Computed properties of Y2LuScO6 (P3m1)

Y2LuScO6 was derived from La2LuScO6 (P3m1; itself made from La2O3 by substitution) by replacing La by Y.

Structure relaxed by PBE in the program VASP. Also run on that structure: r2SCAN (VASP). Relaxed separately: the machine-learned potential MACE-MPA-0.

Computing times, on virtual CPUs of a shared server
Method | k-points | One run
PBE (VASP) | 8×8×2 | 2.3 min on 1 CPU
r2SCAN (VASP) | 8×8×2 | 5.9 min on 1 CPU
MACE-MPA-0 | n/a | under 1 s on 1 CPU
One run is the wall time to compute the 10-atom cell from scratch, at fixed geometry with those k-points, plus any analysis of its bands, orbitals and charges, which differs between methods.

PBE (VASP): With the Lu_3 pseudopotential, Lu's bonds to O and F come out up to about 1% shorter than in all-electron runs with the same functional, and volumes up to 4% smaller.

data_Y2LuScO6
_symmetry_space_group_name_H-M 'P3m1'
_symmetry_Int_Tables_number 156
_cell_length_a 3.584
_cell_length_b 3.584
_cell_length_c 11.595
_cell_angle_alpha 90
_cell_angle_beta 90
_cell_angle_gamma 120
loop_
_atom_site_label
_atom_site_fract_x
_atom_site_fract_y
_atom_site_fract_z
O1 0.3333 0.6667 0.1867
O2 0 0 0.3327
O3 0.6667 0.3333 0.0048
O4 0.3333 0.6667 0.6782
O5 0 0 0.8275
O6 0.6667 0.3333 0.4968
Sc1 0.3333 0.6667 0.3678
Y1 0 0 0.1229
Y2 0 0 0.6134
Lu1 0.3333 0.6667 0.8692

Y has 7 O at 2.20 to 2.48 Å; Lu has 7 O at 2.12 to 2.60 Å; Sc has 7 O at 2.10 to 2.55 Å.

At 0 K, MACE-MPA-0 finds almost no stiffness against one strain.

Property | Method and value
Band gap (eV) | PBE gives 3.64, r2SCAN gives 4.11
Formation energy (eV/atom) | PBE gives −3.518, MACE-MPA-0 gives −3.642
Volume per atom (Å³) | PBE gives 12.90, MACE-MPA-0 gives 12.96
Harmonic-mean electron mass (m_e) | PBE gives 1.296
Harmonic-mean hole mass (m_e) | PBE gives 0.90

In PBE the gap is indirect; the valence edge is mainly O p; the conduction edge is mainly Sc d.